Relaxed structures: TaWMo

Films of TaWMo with (100) faces were cut to different thicknesses. Each has the bulk's composition, and bare surfaces. The in-plane lattice was held at the bulk's, and all atoms relaxed.

TaWMo (I4mm), relaxed in r2SCAN+rVV10:
{"group": "I4mm", "cell": {"a": 3.185, "c": 9.621}, "sites": [["Mo", "2a", 0, 0, 0.6702], ["Ta", "2a", 0, 0, 0.001], ["W", "2a", 0, 0, 0.3288]]}

The (100) surface of TaWMo (I4mm), 4.8 Å film, relaxed in PBEsol:
9
Lattice="3.1755 0 0 0 9.5825 0 0 0 16.1785" pbc="T T F"
Mo 1.588 7.816 6.547
Ta 1.588 4.921 6.566
W 1.588 1.63 6.913
Mo 0 3.404 8.089
W 0 6.43 8.089
Ta 0 9.345 8.089
W 1.588 1.63 9.265
Ta 1.588 4.921 9.613
Mo 1.588 7.816 9.631

The (100) surface of TaWMo (I4mm), 4.8 Å film, relaxed in r2SCAN+rVV10:
9
Lattice="3.185 0 0 0 9.6203 0 0 0 16.1785" pbc="T T F"
Mo 1.593 7.841 6.531
Ta 1.593 4.949 6.562
W 1.593 1.635 6.917
Mo 0 3.414 8.089
W 0 6.459 8.089
Ta 0 9.379 8.089
W 1.593 1.635 9.261
Ta 1.593 4.949 9.616
Mo 1.593 7.841 9.648

The (100) surface of TaWMo (I4mm), 6.4 Å film, relaxed in PBEsol:
12
Lattice="3.1755 0 0 0 9.5825 0 0 0 17.7678" pbc="T T F"
Ta 1.588 4.796 6.475
W 1.588 2.045 6.636
Mo 1.588 7.507 6.579
Ta 0 0.002 7.812
Mo 0 3.253 8.191
W 0 6.354 8.17
W 1.588 1.563 9.598
Mo 1.588 8.044 9.577
Ta 1.588 4.793 9.956
W 0 6.837 11.131
Mo 0 2.716 11.189
Ta 0 0.004 11.293

The (100) surface of TaWMo (I4mm), 6.4 Å film, relaxed in r2SCAN+rVV10:
12
Lattice="3.185 0 0 0 9.6203 0 0 0 17.7678" pbc="T T F"
Ta 1.593 4.813 6.465
W 1.593 2.063 6.626
Mo 1.593 7.524 6.561
Ta 0 0.004 7.806
Mo 0 3.265 8.19
W 0 6.382 8.164
W 1.593 1.572 9.603
Mo 1.593 8.075 9.577
Ta 1.593 4.814 9.962
W 0 6.873 11.142
Mo 0 2.714 11.207
Ta 0 0.003 11.303

The (100) surface of TaWMo (I4mm), 7.9 Å film, relaxed in PBEsol:
15
Lattice="3.1755 0 0 0 9.5825 0 0 0 19.357" pbc="T T F"
Ta 1.588 4.843 6.514
Mo 1.588 7.735 6.636
W 1.588 1.792 6.719
Ta 0 9.567 8.011
Mo 0 3.201 8.088
W 0 6.402 8.102
W 1.588 1.621 9.679
Ta 1.588 4.773 9.679
Mo 1.588 7.978 9.679
Mo 0 3.201 11.269
W 0 6.402 11.255
Ta 0 9.567 11.346
W 1.588 1.792 12.638
Mo 1.588 7.735 12.721
Ta 1.588 4.843 12.844

The (100) surface of TaWMo (I4mm), 7.9 Å film, relaxed in r2SCAN+rVV10:
15
Lattice="3.185 0 0 0 9.6203 0 0 0 19.357" pbc="T T F"
Ta 1.593 4.914 6.499
Mo 1.593 7.729 6.604
W 1.593 1.787 6.72
Ta 0 9.607 8.011
Mo 0 3.209 8.076
W 0 6.427 8.105
W 1.593 1.635 9.679
Ta 1.593 4.782 9.679
Mo 1.593 8.009 9.679
Mo 0 3.209 11.281
W 0 6.427 11.252
Ta 0 9.607 11.346
W 1.593 1.787 12.637
Mo 1.593 7.729 12.753
Ta 1.593 4.914 12.858

The (100) surface of TaWMo (I4mm), 9.5 Å film, relaxed in PBEsol:
18
Lattice="3.1755 0 0 0 9.5825 0 0 0 20.9463" pbc="T T F"
Ta 1.588 4.808 6.478
Mo 1.588 7.612 6.621
W 1.588 1.941 6.665
Ta 0 9.578 7.942
Mo 0 3.231 8.141
W 0 6.372 8.147
W 1.588 1.635 9.645
Mo 1.588 7.956 9.647
Ta 1.588 4.781 9.762
Ta 0 9.572 11.185
Mo 0 3.165 11.299
W 0 6.426 11.302
W 1.588 1.581 12.799
Mo 1.588 8.022 12.805
Ta 1.588 4.786 13.005
Mo 0 2.821 14.326
W 0 6.732 14.281
Ta 0 0.016 14.469

The (100) surface of TaWMo (I4mm), 9.5 Å film, relaxed in r2SCAN+rVV10:
18
Lattice="3.185 0 0 0 9.6203 0 0 0 20.9463" pbc="T T F"
Ta 1.593 4.824 6.46
W 1.593 1.964 6.644
Mo 1.593 7.615 6.589
Ta 0 9.619 7.935
Mo 0 3.244 8.134
W 0 6.399 8.136
W 1.593 1.646 9.645
Mo 1.593 7.987 9.642
Ta 1.593 4.802 9.764
Ta 0 9.612 11.182
Mo 0 3.177 11.304
W 0 6.456 11.301
W 1.593 1.589 12.81
Mo 1.593 8.055 12.813
Ta 1.593 4.809 13.011
W 0 6.774 14.302
Mo 0 2.805 14.357
Ta 0 0.013 14.487
